Relaxed structures: TiSn2TaS8

In TiSn2TaS8, a fraction x of the S atoms was replaced by Se. Every composition used one cell of 12 atoms with 8 of these sites, and the atoms and the lattice relaxed.

TiSn2TaS8 (P2/m), relaxed in rev-vdW-DF2 (VASP):
{"group": "P2/m", "cell": {"a": 5.723, "b": 3.525, "c": 12.806, "beta": 90.17}, "sites": [["S", "2m", 0.2487, 0, 0.926], ["S", "2m", 0.2497, 0, 0.422], ["S", "2n", 0.2499, 0.5, 0.6573], ["S", "2n", 0.2569, 0.5, 0.1563], ["Sn", "2m", 0.0012, 0, 0.7579], ["Ta", "1f", 0, 0.5, 0.5], ["Ti", "1b", 0, 0.5, 0]]}

TiSn2TaSe3S5 (Pm), relaxed in rev-vdW-DF2 (VASP):
{"group": "Pm", "cell": {"a": 5.904, "b": 3.58, "c": 13.066, "beta": 90.44}, "sites": [["S", "1a", 0.2081, 0, 0.5743], ["S", "1a", 0.7504, 0, 0.4127], ["S", "1a", 0.768, 0, 0.9306], ["S", "1b", 0.2498, 0.5, 0.847], ["S", "1b", 0.7754, 0.5, 0.1581], ["Se", "1a", 0.2856, 0, 0.0709], ["Se", "1b", 0.262, 0.5, 0.3511], ["Se", "1b", 0.7089, 0.5, 0.6591], ["Sn", "1a", 0.0052, 0, 0.7585], ["Sn", "1a", 0.0341, 0, 0.2371], ["Ta", "1b", 0.952, 0.5, 0.5035], ["Ti", "1b", 0.0005, 0.5, 0.9971]]}

TiSn2TaSe5S3 (Pm), relaxed in rev-vdW-DF2 (VASP):
{"group": "Pm", "cell": {"a": 5.947, "b": 3.613, "c": 13.267, "beta": 90.4}, "sites": [["S", "1a", 0.2177, 0, 0.0711], ["S", "1a", 0.257, 0, 0.5819], ["S", "1a", 0.7517, 0, 0.9242], ["Se", "1a", 0.7654, 0, 0.4302], ["Se", "1b", 0.2618, 0.5, 0.8434], ["Se", "1b", 0.276, 0.5, 0.3404], ["Se", "1b", 0.7114, 0.5, 0.1477], ["Se", "1b", 0.7536, 0.5, 0.653], ["Sn", "1a", 0.9802, 0, 0.7645], ["Sn", "1a", 0.9818, 0, 0.2418], ["Ta", "1b", 0.0555, 0.5, 0.4993], ["Ti", "1b", 0.9877, 0.5, 0.0025]]}

TiSn2TaSe6S2 (Pm), relaxed in rev-vdW-DF2 (VASP):
{"group": "Pm", "cell": {"a": 5.987, "b": 3.63, "c": 13.364, "beta": 90.05}, "sites": [["S", "1a", 0.2234, 0, 0.071], ["S", "1a", 0.2545, 0, 0.5815], ["Se", "1a", 0.7275, 0, 0.928], ["Se", "1a", 0.7713, 0, 0.4305], ["Se", "1b", 0.2504, 0.5, 0.8402], ["Se", "1b", 0.28, 0.5, 0.3406], ["Se", "1b", 0.7235, 0.5, 0.1479], ["Se", "1b", 0.7525, 0.5, 0.6491], ["Sn", "1a", 0.9655, 0, 0.7627], ["Sn", "1a", 0.9846, 0, 0.2451], ["Ta", "1b", 0.0606, 0.5, 0.4986], ["Ti", "1b", 0.0061, 0.5, 0.0048]]}

TiSn2TaSe8 (P2/m), relaxed in rev-vdW-DF2 (VASP):
{"group": "P2/m", "cell": {"a": 5.966, "b": 3.66, "c": 13.512, "beta": 90.63}, "sites": [["Se", "2m", 0.2566, 0, 0.927], ["Se", "2m", 0.257, 0, 0.423], ["Se", "2n", 0.2604, 0.5, 0.6552], ["Se", "2n", 0.2645, 0.5, 0.1538], ["Sn", "2m", 0.0032, 0, 0.7571], ["Ta", "1f", 0, 0.5, 0.5], ["Ti", "1b", 0, 0.5, 0]]}
